Relaxed structures: PtNiSi2

Superlattices of PtNiSi2 and RuNiSi2 were built with (001) interfaces. Each has n planes of Pt and then n of Ru, and n was varied. Indices refer to the conventional cell of the ordered crystal (Pmn21). Each stands free: its atoms and lattice relaxed, so the two kinds of layer share one in-plane lattice. The two pure crystals are given unstrained, in the same structure.

RuPtNi2Si4 (Pm), 1 + 1 superlattice, relaxed in PBE (VASP):
{"group": "Pm", "cell": {"a": 5.525, "b": 3.194, "c": 6.09, "beta": 90.08}, "sites": [["Ni", "1a", 0.2459, 0, 0.8032], ["Ni", "1b", 0.7512, 0.5, 0.3029], ["Pt", "1b", 0.2546, 0.5, 0.1914], ["Ru", "1a", 0.7439, 0, 0.6896], ["Si", "1a", 0.0615, 0, 0.4388], ["Si", "1a", 0.5811, 0, 0.065], ["Si", "1b", 0.4329, 0.5, 0.575], ["Si", "1b", 0.9289, 0.5, 0.9341]]}

RuPtNi2Si4 (Pm), 2 + 2 superlattice, relaxed in PBE (VASP):
{"group": "Pm", "cell": {"a": 5.495, "b": 3.23, "c": 12.137, "beta": 90.06}, "sites": [["Ni", "1a", 0.2464, 0, 0.6011], ["Ni", "1a", 0.2479, 0, 0.096], ["Ni", "1b", 0.7513, 0.5, 0.3475], ["Ni", "1b", 0.7551, 0.5, 0.849], ["Pt", "1a", 0.7429, 0, 0.1556], ["Pt", "1b", 0.2567, 0.5, 0.9037], ["Ru", "1a", 0.7451, 0, 0.6536], ["Ru", "1b", 0.2553, 0.5, 0.405], ["Si", "1a", 0.0648, 0, 0.7799], ["Si", "1a", 0.0667, 0, 0.2864], ["Si", "1a", 0.5699, 0, 0.4663], ["Si", "1a", 0.5789, 0, 0.9621], ["Si", "1b", 0.4163, 0.5, 0.2174], ["Si", "1b", 0.4357, 0.5, 0.711], ["Si", "1b", 0.9328, 0.5, 0.532], ["Si", "1b", 0.9342, 0.5, 0.0332]]}
